Ca2PtO4 (Cmmm)

The starting structure is a calculated one, made by putting other elements into a structure from the Materials Project or the Crystallography Open Database and relaxing it with the learned potential PET-OMat.

How was it computed?
HSE06: hybrid DFT (VASP), gave the structure
r2SCAN: meta-GGA DFT (VASP), relaxed for itself
MACE-MPA-0: machine-learned potential, relaxed for itself
TPSS: meta-GGA DFT (Quantum ESPRESSO), at the HSE06 geometry

Computing times, on virtual CPUs of a shared Intel Xeon server
Method | k-points | One run
HSE06 (VASP) | 3×3×5 | not given
r2SCAN (VASP) | 5×5×8 | not given
TPSS (Quantum ESPRESSO) | 5×5×8 | 5.5 min on 6 CPUs
B1WC (VASP) | 3×3×4 | not given
HSE06+BSE (VASP) | 6×6×10 | not given
MACE-MPA-0 | n/a | under 1 s on 1 CPU
One run is the wall time to compute the 7-atom cell from scratch, at fixed geometry with those k-points, plus any analysis of its bands, orbitals and charges, which differs between methods. Semilocal runs correct the energies, forces and stresses of HSE06 (VASP) for a coarse k-mesh, and a single run's time leaves them out. The time of a method with +BSE in its name includes its semilocal bands and screening, but not the run whose gap it borrows.

Spin-orbit coupling is left out of the properties listed below, though the crystal holds Pt. The HSE06 k-mesh is coarse, which can put its gap about 0.05 eV off.

Where are the atoms?
The crystal is orthorhombic (Cmmm). Its primitive cell in POSCAR format:
Ca2PtO4
1.0
3.406 -4.6137 0
3.406 4.6137 0
0 0 3.2182
O Ca Pt
4 2 1
Direct
0.3137 0.3137 0
0.6863 0.6863 0
0.7223 0.2777 0.5
0.2777 0.7223 0.5
0 0.5 0
0.5 0 0
0.5 0.5 0.5

Ca has 6 O at 2.35 to 2.36 Å; Pt has 6 O at 2.05 Å.

What is known of its stability?
At 0 K, PBEsol in the program Quantum ESPRESSO finds no imaginary vibration at the zone centre.

What does the calculation predict?
Property | Method and value
Band gap (eV) | HSE06 gives 3.13, r2SCAN gives 1.62, TPSS gives 1.64
Formation energy (eV/atom) | HSE06 gives −2.086, r2SCAN gives −2.230, MACE-MPA-0 gives −2.188
Volume per atom (Å³) | HSE06 gives 14.45, r2SCAN gives 14.54, MACE-MPA-0 gives 14.60
Bulk modulus (GPa) | MACE-MPA-0 gives 97
Harmonic-mean electron mass (m_e) | r2SCAN gives 1.284
Shear modulus (GPa) | MACE-MPA-0 gives 48

In HSE06 the gap is indirect. TASK in the program GPAW has no result, as it didn't converge within the allowed steps. Excitons were added by the Bethe-Salpeter equation (HSE06+BSE, in VASP), on r2SCAN bands moved rigidly to the gap of HSE06. In tests, such excitons' binding energies lay 10 to 90% above those of published calculations. The ions are held still. In a polar crystal their screening weakens the real binding, at times severalfold if it is well under 1 eV. In HSE06+BSE, the lowest direct exciton's binding energy is 1.73 eV. The binding energy counts from the smallest direct gap, and that exciton is dark or weak.